Relaxed structures: CdSe

Films of CdSe with (001) faces were cut to different thicknesses. Each has the bulk's composition, and bare surfaces. The in-plane lattice was held at the bulk's, and all atoms relaxed.

The (001) surface of CdSe (Fm-3m), 8.6 Å film, relaxed in PBE (VASP):
6
Lattice="4.0609 0 0 0 4.0609 0 0 0 18.7281" pbc="T T F"
Se 0 0 6.454
Cd 2.03 2.03 6.589
Cd 0 0 9.364
Se 2.03 2.03 9.364
Cd 2.03 2.03 12.139
Se 0 0 12.274

The (001) surface of CdSe (Fm-3m), 11.5 Å film, relaxed in PBE (VASP):
8
Lattice="4.0609 0 0 0 4.0609 0 0 0 21.5922" pbc="T T F"
Se 0 0 6.375
Cd 2.03 2.03 6.663
Cd 0 0 9.188
Se 2.03 2.03 9.42
Se 0 0 12.173
Cd 2.03 2.03 12.404
Cd 0 0 14.929
Se 2.03 2.03 15.217

The (001) surface of CdSe (Fm-3m), 14.3 Å film, relaxed in PBE (VASP):
10
Lattice="4.0609 0 0 0 4.0609 0 0 0 24.4562" pbc="T T F"
Se 0 0 6.403
Cd 2.03 2.03 6.61
Cd 0 0 9.249
Se 2.03 2.03 9.381
Se 0 0 12.228
Cd 2.03 2.03 12.228
Se 2.03 2.03 15.075
Cd 0 0 15.207
Cd 2.03 2.03 17.846
Se 0 0 18.054

The (001) surface of CdSe (Fm-3m), 17.2 Å film, relaxed in PBE (VASP):
12
Lattice="4.0609 0 0 0 4.0609 0 0 0 27.3203" pbc="T T F"
Se 0 0 6.381
Cd 2.03 2.03 6.627
Cd 0 0 9.21
Se 2.03 2.03 9.396
Se 0 0 12.184
Cd 2.03 2.03 12.288
Cd 0 0 15.032
Se 2.03 2.03 15.136
Se 0 0 17.925
Cd 2.03 2.03 18.111
Cd 0 0 20.694
Se 2.03 2.03 20.94
